Relaxed structures: SrCa2Zn3

Films of SrCa2Zn3 were cut with (110) or (101) faces. Each has the bulk's composition, and bare surfaces. Indices refer to the conventional cell of the ordered crystal (P4/mmm). On the cubic axes of the simpler crystal in which Ca and Sr aren't told apart, (110) is of the type {110} and (101) is of the type {310}. The in-plane lattice was held at the bulk's, and all atoms relaxed.

The (101) surface of SrCa2Zn3 (P4/mmm), 10.5 Å film, relaxed in r2SCAN:
18
Lattice="11.7723 0 0 0 3.7339 0 0 0 22.3584" pbc="T T F"
Ca 6.795 0 6.556
Zn 2.34 1.867 6.637
Sr 10.728 0 7.507
Zn 4.607 1.867 7.769
Zn 8.197 1.867 8.582
Ca 2.4 0 8.996
Ca 5.884 0 10.009
Zn 0.122 1.867 9.999
Sr 9.404 0 11.179
Zn 3.518 1.867 11.179
Ca 1.152 0 12.349
Zn 6.914 1.867 12.36
Ca 4.636 0 13.362
Zn 10.611 1.867 13.777
Zn 2.428 1.867 14.59
Sr 8.081 0 14.851
Zn 4.696 1.867 15.721
Ca 0.24 0 15.802

The (101) surface of SrCa2Zn3 (P4/mmm), 10.5 Å film, relaxed in PBEsol:
18
Lattice="11.6208 0 0 0 3.6856 0 0 0 22.3584" pbc="T T F"
Ca 6.724 0 6.609
Zn 2.29 1.843 6.67
Sr 10.588 0 7.542
Zn 4.561 1.843 7.818
Zn 8.096 1.843 8.642
Ca 2.366 0 9.014
Ca 5.81 0 10.026
Zn 0.104 1.843 10.003
Sr 9.283 0 11.179
Zn 3.473 1.843 11.179
Ca 1.136 0 12.332
Zn 6.841 1.843 12.355
Ca 4.58 0 13.344
Zn 10.47 1.843 13.717
Zn 2.385 1.843 14.541
Sr 7.978 0 14.816
Ca 0.221 0 15.749
Zn 4.655 1.843 15.688

The (101) surface of SrCa2Zn3 (P4/mmm), 10.5 Å film, relaxed in r2SCAN+rVV10:
18
Lattice="11.7068 0 0 0 3.7122 0 0 0 22.3584" pbc="T T F"
Ca 6.756 0 6.562
Zn 2.312 1.856 6.656
Sr 10.674 0 7.512
Zn 4.578 1.856 7.784
Zn 8.149 1.856 8.596
Ca 2.382 0 9.007
Ca 5.854 0 10.01
Zn 0.117 1.856 10.006
Sr 9.352 0 11.179
Zn 3.498 1.856 11.179
Ca 1.143 0 12.349
Zn 6.88 1.856 12.352
Ca 4.615 0 13.352
Zn 10.554 1.856 13.762
Zn 2.419 1.856 14.574
Sr 8.029 0 14.847
Zn 4.685 1.856 15.703
Ca 0.24 0 15.797
